Relaxed structures: KZnF3

Hydrostatic pressure was applied to KZnF3. The atoms and the lattice relaxed at each pressure.

KZnF3 (Pm-3m), relaxed in HSE06 (our DFT code):
{"group": "Pm-3m", "cell": {"a": 4.079}, "sites": [["F", "3c", 0, 0.5, 0.5], ["K", "1a", 0, 0, 0], ["Zn", "1b", 0.5, 0.5, 0.5]]}

KZnF3 (Pm-3m), relaxed in LDA (GPAW):
{"group": "Pm-3m", "cell": {"a": 3.963}, "sites": [["F", "3c", 0, 0.5, 0.5], ["K", "1a", 0, 0, 0], ["Zn", "1b", 0.5, 0.5, 0.5]]}

KZnF3 (Pm-3m), relaxed in TPSS (VASP):
{"group": "Pm-3m", "cell": {"a": 4.105}, "sites": [["F", "3c", 0, 0.5, 0.5], ["K", "1a", 0, 0, 0], ["Zn", "1b", 0.5, 0.5, 0.5]]}

KZnF3 (Pm-3m), relaxed in optB88-vdW (CP2K):
{"group": "Pm-3m", "cell": {"a": 4.097}, "sites": [["F", "3c", 0, 0.5, 0.5], ["K", "1a", 0, 0, 0], ["Zn", "1b", 0.5, 0.5, 0.5]]}

KZnF3 (Pm-3m), at 5 GPa, relaxed in HSE06 (our DFT code):
{"group": "Pm-3m", "cell": {"a": 4.003}, "sites": [["F", "3c", 0, 0.5, 0.5], ["K", "1a", 0, 0, 0], ["Zn", "1b", 0.5, 0.5, 0.5]]}

KZnF3 (Pm-3m), at 5 GPa, relaxed in PBEsol (our DFT code):
{"group": "Pm-3m", "cell": {"a": 3.979}, "sites": [["F", "3c", 0, 0.5, 0.5], ["K", "1a", 0, 0, 0], ["Zn", "1b", 0.5, 0.5, 0.5]]}

KZnF3 (Pm-3m), at 5 GPa, relaxed in r2SCAN (our DFT code):
{"group": "Pm-3m", "cell": {"a": 3.976}, "sites": [["F", "3c", 0, 0.5, 0.5], ["K", "1a", 0, 0, 0], ["Zn", "1b", 0.5, 0.5, 0.5]]}

KZnF3 (Pm-3m), at 5 GPa, relaxed in LDA (GPAW):
{"group": "Pm-3m", "cell": {"a": 3.903}, "sites": [["F", "3c", 0, 0.5, 0.5], ["K", "1a", 0, 0, 0], ["Zn", "1b", 0.5, 0.5, 0.5]]}

KZnF3 (Pm-3m), at 5 GPa, relaxed in TPSS (VASP):
{"group": "Pm-3m", "cell": {"a": 4.024}, "sites": [["F", "3c", 0, 0.5, 0.5], ["K", "1a", 0, 0, 0], ["Zn", "1b", 0.5, 0.5, 0.5]]}

KZnF3 (Pm-3m), at 5 GPa, relaxed in optB88-vdW (CP2K):
{"group": "Pm-3m", "cell": {"a": 4.02}, "sites": [["F", "3c", 0, 0.5, 0.5], ["K", "1a", 0, 0, 0], ["Zn", "1b", 0.5, 0.5, 0.5]]}

KZnF3 (Pm-3m), at 10 GPa, relaxed in HSE06 (our DFT code):
{"group": "Pm-3m", "cell": {"a": 3.943}, "sites": [["F", "3c", 0, 0.5, 0.5], ["K", "1a", 0, 0, 0], ["Zn", "1b", 0.5, 0.5, 0.5]]}

KZnF3 (Pm-3m), at 10 GPa, relaxed in PBEsol (our DFT code):
{"group": "Pm-3m", "cell": {"a": 3.92}, "sites": [["F", "3c", 0, 0.5, 0.5], ["K", "1a", 0, 0, 0], ["Zn", "1b", 0.5, 0.5, 0.5]]}

KZnF3 (Pm-3m), at 10 GPa, relaxed in r2SCAN (our DFT code):
{"group": "Pm-3m", "cell": {"a": 3.92}, "sites": [["F", "3c", 0, 0.5, 0.5], ["K", "1a", 0, 0, 0], ["Zn", "1b", 0.5, 0.5, 0.5]]}

KZnF3 (Pm-3m), at 10 GPa, relaxed in LDA (GPAW):
{"group": "Pm-3m", "cell": {"a": 3.853}, "sites": [["F", "3c", 0, 0.5, 0.5], ["K", "1a", 0, 0, 0], ["Zn", "1b", 0.5, 0.5, 0.5]]}

KZnF3 (Pm-3m), at 10 GPa, relaxed in TPSS (VASP):
{"group": "Pm-3m", "cell": {"a": 3.961}, "sites": [["F", "3c", 0, 0.5, 0.5], ["K", "1a", 0, 0, 0], ["Zn", "1b", 0.5, 0.5, 0.5]]}

KZnF3 (Pm-3m), at 10 GPa, relaxed in optB88-vdW (CP2K):
{"group": "Pm-3m", "cell": {"a": 3.96}, "sites": [["F", "3c", 0, 0.5, 0.5], ["K", "1a", 0, 0, 0], ["Zn", "1b", 0.5, 0.5, 0.5]]}

KZnF3 (Pm-3m), at 15 GPa, relaxed in HSE06 (our DFT code):
{"group": "Pm-3m", "cell": {"a": 3.893}, "sites": [["F", "3c", 0, 0.5, 0.5], ["K", "1a", 0, 0, 0], ["Zn", "1b", 0.5, 0.5, 0.5]]}

KZnF3 (Pm-3m), at 15 GPa, relaxed in PBEsol (our DFT code):
{"group": "Pm-3m", "cell": {"a": 3.872}, "sites": [["F", "3c", 0, 0.5, 0.5], ["K", "1a", 0, 0, 0], ["Zn", "1b", 0.5, 0.5, 0.5]]}

KZnF3 (Pm-3m), at 15 GPa, relaxed in r2SCAN (our DFT code):
{"group": "Pm-3m", "cell": {"a": 3.874}, "sites": [["F", "3c", 0, 0.5, 0.5], ["K", "1a", 0, 0, 0], ["Zn", "1b", 0.5, 0.5, 0.5]]}

KZnF3 (Pm-3m), at 15 GPa, relaxed in LDA (GPAW):
{"group": "Pm-3m", "cell": {"a": 3.811}, "sites": [["F", "3c", 0, 0.5, 0.5], ["K", "1a", 0, 0, 0], ["Zn", "1b", 0.5, 0.5, 0.5]]}

KZnF3 (Pm-3m), at 15 GPa, relaxed in TPSS (VASP):
{"group": "Pm-3m", "cell": {"a": 3.909}, "sites": [["F", "3c", 0, 0.5, 0.5], ["K", "1a", 0, 0, 0], ["Zn", "1b", 0.5, 0.5, 0.5]]}

KZnF3 (Pm-3m), at 15 GPa, relaxed in optB88-vdW (CP2K):
{"group": "Pm-3m", "cell": {"a": 3.91}, "sites": [["F", "3c", 0, 0.5, 0.5], ["K", "1a", 0, 0, 0], ["Zn", "1b", 0.5, 0.5, 0.5]]}

KZnF3 (Pm-3m), at 20 GPa, relaxed in HSE06 (our DFT code):
{"group": "Pm-3m", "cell": {"a": 3.851}, "sites": [["F", "3c", 0, 0.5, 0.5], ["K", "1a", 0, 0, 0], ["Zn", "1b", 0.5, 0.5, 0.5]]}

KZnF3 (Pm-3m), at 20 GPa, relaxed in PBEsol (our DFT code):
{"group": "Pm-3m", "cell": {"a": 3.831}, "sites": [["F", "3c", 0, 0.5, 0.5], ["K", "1a", 0, 0, 0], ["Zn", "1b", 0.5, 0.5, 0.5]]}

KZnF3 (Pm-3m), at 20 GPa, relaxed in r2SCAN (our DFT code):
{"group": "Pm-3m", "cell": {"a": 3.834}, "sites": [["F", "3c", 0, 0.5, 0.5], ["K", "1a", 0, 0, 0], ["Zn", "1b", 0.5, 0.5, 0.5]]}

KZnF3 (Pm-3m), at 20 GPa, relaxed in LDA (GPAW):
{"group": "Pm-3m", "cell": {"a": 3.774}, "sites": [["F", "3c", 0, 0.5, 0.5], ["K", "1a", 0, 0, 0], ["Zn", "1b", 0.5, 0.5, 0.5]]}

KZnF3 (Pm-3m), at 20 GPa, relaxed in TPSS (VASP):
{"group": "Pm-3m", "cell": {"a": 3.865}, "sites": [["F", "3c", 0, 0.5, 0.5], ["K", "1a", 0, 0, 0], ["Zn", "1b", 0.5, 0.5, 0.5]]}

KZnF3 (Pm-3m), at 20 GPa, relaxed in optB88-vdW (CP2K):
{"group": "Pm-3m", "cell": {"a": 3.868}, "sites": [["F", "3c", 0, 0.5, 0.5], ["K", "1a", 0, 0, 0], ["Zn", "1b", 0.5, 0.5, 0.5]]}
